Relaxed structures: Ba2Au3Ge

In Ba2Au3Ge, every Ge atom was replaced by Si, Ga or Pb. Each began in the structure of Ba2Au3Ge, and the atoms and the lattice relaxed within its symmetry.

Ba2Au3Ge (Pmm2), relaxed in PBEsol+D3(BJ) (VASP) (doubtful: it relaxed to a cell whose proportions differ from the given one's by over 8%):
{"group": "Pmm2", "cell": {"a": 4.01, "b": 4.664, "c": 8.079}, "sites": [["Au", "1c", 0.5, 0, 0.3335], ["Au", "1c", 0.5, 0, 0.6803], ["Au", "1d", 0.5, 0.5, 0.1389], ["Ba", "1a", 0, 0, 0.0028], ["Ba", "1b", 0, 0.5, 0.4848], ["Ge", "1d", 0.5, 0.5, 0.8145]]}

Ba2Au3Ge (Pmm2), relaxed in BEEF-vdW (VASP):
{"group": "Pmm2", "cell": {"a": 4.32, "b": 4.855, "c": 8.418}, "sites": [["Au", "1c", 0.5, 0, 0.3338], ["Au", "1c", 0.5, 0, 0.6844], ["Au", "1d", 0.5, 0.5, 0.1363], ["Ba", "1a", 0, 0, 0.0003], ["Ba", "1b", 0, 0.5, 0.488], ["Ge", "1d", 0.5, 0.5, 0.8119]]}

Ba2Au3Ge (Pmm2), relaxed in r2SCAN (our DFT code):
{"group": "Pmm2", "cell": {"a": 4.46, "b": 4.7, "c": 8.075}, "sites": [["Au", "1c", 0.5, 0, 0.3324], ["Au", "1c", 0.5, 0, 0.6855], ["Au", "1d", 0.5, 0.5, 0.136], ["Ba", "1a", 0, 0, 0.0002], ["Ba", "1b", 0, 0.5, 0.4897], ["Ge", "1d", 0.5, 0.5, 0.811]]}

Ba2Au3Ge (Pmm2), relaxed in HSE06 (our DFT code):
{"group": "Pmm2", "cell": {"a": 4.362, "b": 4.728, "c": 8.241}, "sites": [["Au", "1c", 0.5, 0, 0.3336], ["Au", "1c", 0.5, 0, 0.6857], ["Au", "1d", 0.5, 0.5, 0.134], ["Ba", "1a", 0, 0, 0.0015], ["Ba", "1b", 0, 0.5, 0.4885], ["Ge", "1d", 0.5, 0.5, 0.8115]]}

Ba2Au3Ge (Pmm2), relaxed in BLYP (SIESTA):
{"group": "Pmm2", "cell": {"a": 4.452, "b": 4.868, "c": 8.371}, "sites": [["Au", "1c", 0.5, 0, 0.3326], ["Au", "1c", 0.5, 0, 0.6805], ["Au", "1d", 0.5, 0.5, 0.1409], ["Ba", "1a", 0, 0, 0], ["Ba", "1b", 0, 0.5, 0.4882], ["Ge", "1d", 0.5, 0.5, 0.8126]]}

Ba2Au3Si (Pmm2), relaxed in BEEF-vdW (VASP):
{"group": "Pmm2", "cell": {"a": 4.558, "b": 4.69, "c": 8.173}, "sites": [["Au", "1c", 0.5, 0, 0.3349], ["Au", "1c", 0.5, 0, 0.6964], ["Au", "1d", 0.5, 0.5, 0.1199], ["Ba", "1a", 0, 0, 0.9995], ["Ba", "1b", 0, 0.5, 0.4966], ["Si", "1d", 0.5, 0.5, 0.8076]]}

Ba2Au3Si (Pmm2), relaxed in BLYP (SIESTA):
{"group": "Pmm2", "cell": {"a": 4.623, "b": 4.732, "c": 8.199}, "sites": [["Au", "1c", 0.5, 0, 0.3348], ["Au", "1c", 0.5, 0, 0.6921], ["Au", "1d", 0.5, 0.5, 0.1252], ["Ba", "1a", 0, 0, 0.0008], ["Ba", "1b", 0, 0.5, 0.4929], ["Si", "1d", 0.5, 0.5, 0.8089]]}

Ba2Au3Ga (Pmm2), relaxed in HSE06 (our DFT code):
{"group": "Pmm2", "cell": {"a": 4.363, "b": 4.71, "c": 8.355}, "sites": [["Au", "1c", 0.5, 0, 0.335], ["Au", "1c", 0.5, 0, 0.6795], ["Au", "1d", 0.5, 0.5, 0.1332], ["Ba", "1a", 0, 0, 0.0071], ["Ba", "1b", 0, 0.5, 0.4844], ["Ga", "1d", 0.5, 0.5, 0.8157]]}

Ba2Au3Ga (Pmm2), relaxed in BLYP (SIESTA):
{"group": "Pmm2", "cell": {"a": 4.446, "b": 4.852, "c": 8.432}, "sites": [["Au", "1c", 0.5, 0, 0.3347], ["Au", "1c", 0.5, 0, 0.6796], ["Au", "1d", 0.5, 0.5, 0.136], ["Ba", "1a", 0, 0, 0.0055], ["Ba", "1b", 0, 0.5, 0.4842], ["Ga", "1d", 0.5, 0.5, 0.8148]]}

Ba2Au3Pb (Pmm2), unstable to distortion according to a learned potential, relaxed in PBEsol+D3(BJ) (VASP):
{"group": "Pmm2", "cell": {"a": 3.892, "b": 4.877, "c": 8.434}, "sites": [["Au", "1c", 0.5, 0, 0.3303], ["Au", "1c", 0.5, 0, 0.6606], ["Au", "1d", 0.5, 0.5, 0.1585], ["Ba", "1a", 0, 0, 0.0134], ["Ba", "1b", 0, 0.5, 0.4742], ["Pb", "1d", 0.5, 0.5, 0.8178]]}

Ba2Au3Pb (Pmm2), unstable to distortion according to a learned potential, relaxed in BEEF-vdW (VASP):
{"group": "Pmm2", "cell": {"a": 4.204, "b": 5.131, "c": 8.806}, "sites": [["Au", "1c", 0.5, 0, 0.3303], ["Au", "1c", 0.5, 0, 0.6629], ["Au", "1d", 0.5, 0.5, 0.1588], ["Ba", "1a", 0, 0, 0.0141], ["Ba", "1b", 0, 0.5, 0.4727], ["Pb", "1d", 0.5, 0.5, 0.8159]]}

Ba2Au3Pb (Pmm2), unstable to distortion according to a learned potential, relaxed in r2SCAN (our DFT code):
{"group": "Pmm2", "cell": {"a": 4.214, "b": 4.995, "c": 8.553}, "sites": [["Au", "1c", 0.5, 0, 0.3293], ["Au", "1c", 0.5, 0, 0.6615], ["Au", "1d", 0.5, 0.5, 0.16], ["Ba", "1a", 0, 0, 0.0133], ["Ba", "1b", 0, 0.5, 0.4741], ["Pb", "1d", 0.5, 0.5, 0.8166]]}

Ba2Au3Pb (Pmm2), unstable to distortion according to a learned potential, relaxed in HSE06 (our DFT code):
{"group": "Pmm2", "cell": {"a": 4.195, "b": 5.017, "c": 8.622}, "sites": [["Au", "1c", 0.5, 0, 0.3297], ["Au", "1c", 0.5, 0, 0.6633], ["Au", "1d", 0.5, 0.5, 0.1587], ["Ba", "1a", 0, 0, 0.0134], ["Ba", "1b", 0, 0.5, 0.4738], ["Pb", "1d", 0.5, 0.5, 0.816]]}

Ba2Au3Pb (Pmm2), unstable to distortion according to a learned potential, relaxed in BLYP (SIESTA):
{"group": "Pmm2", "cell": {"a": 4.325, "b": 5.106, "c": 8.791}, "sites": [["Au", "1c", 0.5, 0, 0.3285], ["Au", "1c", 0.5, 0, 0.6584], ["Au", "1d", 0.5, 0.5, 0.1619], ["Ba", "1a", 0, 0, 0.0152], ["Ba", "1b", 0, 0.5, 0.4732], ["Pb", "1d", 0.5, 0.5, 0.8176]]}

Ba2Au3Pb (Pmm2), held on the lattice of Ba2Au3Ge, relaxed in PBEsol (our DFT code):
{"group": "Pmm2", "cell": {"a": 4.33, "b": 4.663, "c": 8.011}, "sites": [["Au", "1c", 0.5, 0, 0.3256], ["Au", "1c", 0.5, 0, 0.6561], ["Au", "1d", 0.5, 0.5, 0.1623], ["Ba", "1a", 0, 0, 0.0113], ["Ba", "1b", 0, 0.5, 0.4777], ["Pb", "1d", 0.5, 0.5, 0.8217]]}

Ba2Au3Pb (Pmm2), held on the lattice of Ba2Au3Ge, relaxed in BEEF-vdW (VASP):
{"group": "Pmm2", "cell": {"a": 4.322, "b": 4.854, "c": 8.417}, "sites": [["Au", "1c", 0.5, 0, 0.3282], ["Au", "1c", 0.5, 0, 0.6576], ["Au", "1d", 0.5, 0.5, 0.1603], ["Ba", "1a", 0, 0, 0.012], ["Ba", "1b", 0, 0.5, 0.4767], ["Pb", "1d", 0.5, 0.5, 0.82]]}

Ba2Au3Pb (Pmm2), held on the lattice of Ba2Au3Ge, relaxed in r2SCAN (our DFT code):
{"group": "Pmm2", "cell": {"a": 4.459, "b": 4.7, "c": 8.076}, "sites": [["Au", "1c", 0.5, 0, 0.326], ["Au", "1c", 0.5, 0, 0.6568], ["Au", "1d", 0.5, 0.5, 0.1622], ["Ba", "1a", 0, 0, 0.0095], ["Ba", "1b", 0, 0.5, 0.4794], ["Pb", "1d", 0.5, 0.5, 0.821]]}

Ba2Au3Pb (Pmm2), held on the lattice of Ba2Au3Ge, relaxed in HSE06 (our DFT code):
{"group": "Pmm2", "cell": {"a": 4.362, "b": 4.728, "c": 8.242}, "sites": [["Au", "1c", 0.5, 0, 0.3285], ["Au", "1c", 0.5, 0, 0.6587], ["Au", "1d", 0.5, 0.5, 0.1583], ["Ba", "1a", 0, 0, 0.0115], ["Ba", "1b", 0, 0.5, 0.4787], ["Pb", "1d", 0.5, 0.5, 0.819]]}

Ba2Au3Pb (Pmm2), held on the lattice of Ba2Au3Ge, relaxed in BLYP (SIESTA):
{"group": "Pmm2", "cell": {"a": 4.452, "b": 4.869, "c": 8.37}, "sites": [["Au", "1c", 0.5, 0, 0.3262], ["Au", "1c", 0.5, 0, 0.6561], ["Au", "1d", 0.5, 0.5, 0.1631], ["Ba", "1a", 0, 0, 0.011], ["Ba", "1b", 0, 0.5, 0.4775], ["Pb", "1d", 0.5, 0.5, 0.8208]]}
